Computed properties of CoBiSe (Pmn21)

This crystal was derived from NiBiTe (Pmn21) by replacing Ni by Co, then replacing Te by Se.

The geometry is from r2SCAN (our DFT code, 500 eV cutoff) under symmetry constraints. Single-point runs followed with RPA@r2SCAN (VASP). Values from the hybrid HSEsol (our DFT code) and PBEsol (our DFT code) follow a separate relaxation.

Computing times, on virtual CPUs of a shared AMD EPYC server
Method | k-points | One run
r2SCAN (our DFT code) | 9×7×6 | 92 s on 1 CPU
r2SCAN (VASP) | 9×7×6 | not given
PBEsol (our DFT code) | 9×7×6 | 42 s on 1 CPU
r2SCAN+rVV10 (our DFT code) | 9×7×6 | 52 s on 1 CPU
mBEEF (VASP) | 9×7×6 | not given
HSE06 (our DFT code) | 7×6×5 | 76 s on 4 CPUs
HSEsol (our DFT code) | 7×6×5 | 69 s on 4 CPUs
RPA@r2SCAN (VASP) | n/a | not given
PBEsol+DMFT (w2dynamics) | 10×8×6 | not given
One run is the wall time to compute the 6-atom cell from scratch, at fixed geometry with those k-points, plus any analysis of its bands, orbitals and charges, which differs between methods. The RPA's time for a cell covers about twenty starts of its program, on the primitive cell and several k-meshes, which count as one run. DMFT's k-points and times are for primitive cells, which can have fewer atoms, and one run covers its bands and all the iterations of its loop.

The properties listed below are for a state with no moment on Co. The RPA's numerical error is about 5 meV per atom in a crystal with a clear gap and 15 in one without, or at times three times that, so it doesn't resolve smaller differences. Its formation energies count from magnetic elements whose own energies can be 0.1 to 0.2 eV per atom off. HSEsol tends to make a metal's bands too wide and its moments too large, so a GGA is often nearer to measurement. HSEsol is HSE06's screened hybrid on PBEsol in place of PBE. The density of states is a broadened average over interpolated bands, and can be 20% or more from the value at the Fermi level itself.

{"space_group": "Pmn21 (No. 31)", "abc_angstrom": [3.778, 5.144, 6.118], "angles": [90, 90, 90], "sites": [["Co", "2a", 0, 0.2827, 0.3601], ["Se", "2a", 0, 0.4619, 0.7209], ["Bi", "2a", 0, 0.0243, 0.9979]]}

Formation energy (eV/atom): r2SCAN gives −0.148, PBEsol gives −0.226, RPA@r2SCAN gives −0.217
Volume per atom (Å³): r2SCAN gives 19.82, HSEsol gives 18.95, PBEsol gives 19.20
Bulk modulus (GPa): HSEsol gives 110, PBEsol gives 109
Density of states at E_F (states/eV per atom): r2SCAN gives 0.31, HSEsol gives 0.11, PBEsol gives 0.43
Shear modulus (GPa): HSEsol gives 74, PBEsol gives 61
Debye temperature from elasticity (K): HSEsol gives 334, PBEsol gives 306
Highest phonon at Γ (cm⁻¹): r2SCAN gives 253, HSEsol gives 291, PBEsol gives 257

It has no band gap in r2SCAN, and the states at the Fermi level are mainly Co d. It has none in HSEsol either. Dynamical mean-field theory (PBEsol+DMFT in w2dynamics; U = 7.3 eV and J = 0.88 eV on Co d; a static U of 3 eV on Se p) describes the paramagnet at 600 K. Such results depend on U and J, and some true Mott insulators stay metals. The paramagnet is a Fermi liquid. It has a mass enhancement of 1.4 and no large unscreened d moment.

At 0 K, r2SCAN finds no imaginary vibration at the zone centre.